Trigonal Pb4CaTe5 from first principles

This crystal was built from Ba4CaTe5 (R-3m) by replacing Ba by Pb.

r2SCAN: meta-GGA DFT (VASP), gave the structure
G0W0@HSE06: many-body GW (VASP), at the r2SCAN geometry
PBEsol: plane-wave DFT (VASP), relaxed for itself

Computing times, on virtual CPUs of a shared Intel Xeon server
Method | k-points | One run
r2SCAN (VASP) | 6×6×6 | 2.4 min on 8 CPUs
PBEsol (VASP) | 6×6×6 | 93 s on 6 CPUs
SCAN (VASP) | 6×6×6 | 33 min on 4 CPUs
TM (VASP) | 6×6×6 | 64 min on 2 CPUs
B1WC (VASP) | 3×3×3 | 4.7 min on 16 CPUs
HSE06 (VASP) | 3×3×3 | 5.8 min on 16 CPUs
G0W0@HSE06 (VASP) | 2×2×2 | 26 min on 16 CPUs
evGW@r2SCAN (VASP) | 2×2×2 | 10 min on 16 CPUs
One run is the wall time to compute the 10-atom cell from scratch, at fixed geometry with those k-points, plus any analysis of its bands, orbitals and charges, which differs between methods.

The G0W0@HSE06 gap is rough, as its basis and k-mesh aren't fully converged. Spin-orbit coupling is left out of the properties listed below, though the crystal holds Pb and Te.

Property | r2SCAN | G0W0@HSE06 | PBEsol
Band gap (eV) | 1.28 | 1.43 | 0.83
Formation energy (eV/atom) | −0.784 | n/a | −0.618
Volume per atom (Å³) | 34.56 | n/a | 33.14
Harmonic-mean electron mass (m_e) | 0.198 | n/a | 0.154
Harmonic-mean hole mass (m_e) | 0.16 | n/a | 0.14

In r2SCAN the gap is direct; the valence edge is mainly Te p and Pb s; the conduction edge is mainly Pb p and Te s. evGW@r2SCAN tends to overestimate gaps. The self-consistent evGW@r2SCAN in the program VASP gives a band gap of 1.39 eV.

At 0 K, the machine-learned potential SevenNet-l3i5 finds no imaginary vibration in a supercell of 40 atoms.

data_Pb4CaTe5
_symmetry_space_group_name_H-M 'R-3m'
_symmetry_Int_Tables_number 166
_cell_length_a 4.603
_cell_length_b 4.603
_cell_length_c 56.514
_cell_angle_alpha 90
_cell_angle_beta 90
_cell_angle_gamma 120
loop_
_atom_site_label
_atom_site_fract_x
_atom_site_fract_y
_atom_site_fract_z
Ca1 0 0 0
Te1 0 0 0.5
Te2 0 0 0.0996
Te3 0 0 0.3013
Pb1 0 0 0.2002
Pb2 0 0 0.3994

Ca has 6 Te at 3.22 Å.